Crystal record: BaSrPb2O6 (P4mm)

BaSrPb2O6 was derived from BaSrTi2O6 (P4mm; itself made from BaTiO3 by substitution) by replacing Ti by Pb.

We optimised the atoms and lattice with plane-wave r2SCAN in VASP, keeping the symmetry. For comparison we relaxed it with PBEsol (Quantum ESPRESSO), the machine-learned potential MACE-MPA-0 and LDA (VASP).

Computing times, on virtual CPUs of a shared Intel Xeon server
Method | k-points | One run
r2SCAN (VASP) | 8×8×4 | not given
r2SCAN (GPAW) | 8×8×4 | 4.8 min on 8 CPUs
PBEsol (Quantum ESPRESSO) | 8×8×4 | not given
LDA (VASP) | 8×8×4 | not given
r2SCAN+rVV10 (VASP) | 8×8×4 | not given
HSE06 (VASP) | 5×5×2 | not given
MACE-MPA-0 | n/a | under 1 s on 1 CPU
One run is the wall time to compute the 10-atom cell from scratch, at fixed geometry with those k-points, plus any analysis of its bands, orbitals and charges, which differs between methods.

A machine-learned potential finds that this structure, once disturbed, distorts and gains at least 68 meV per atom. The density of states is a broadened average over interpolated bands, and can be 20% or more from the value at the Fermi level itself.

The crystal is tetragonal (P4mm). Its primitive cell in fractional coordinates:
a, b, c = 4.267, 4.267, 8.564 Å; α, β, γ = 90°, 90°, 90°
O 0 0.5 0.0191
O 0.5 0 0.0191
O 0 0 0.2866
O 0 0.5 0.5329
O 0.5 0 0.5329
O 0 0 0.7873
Pb 0 0 0.0373
Pb 0 0 0.542
Sr 0.5 0.5 0.804
Ba 0.5 0.5 0.2987

Method | Formation energy (eV/atom) | Volume per atom (Å³) | Density of states at E_F (states/eV per atom)
r2SCAN | −1.889 | 15.59 | 0.19
PBEsol | −1.730 | 15.54 | 0.37
MACE-MPA-0 | −1.801 | 16.21 | n/a
LDA | −2.035 | 15.47 | 0.28

It has no band gap in r2SCAN, and the states at the Fermi level are mainly O p.

At 0 K, MACE-MPA-0 finds it unstable, with imaginary vibration at the zone centre (down to 74i cm⁻¹).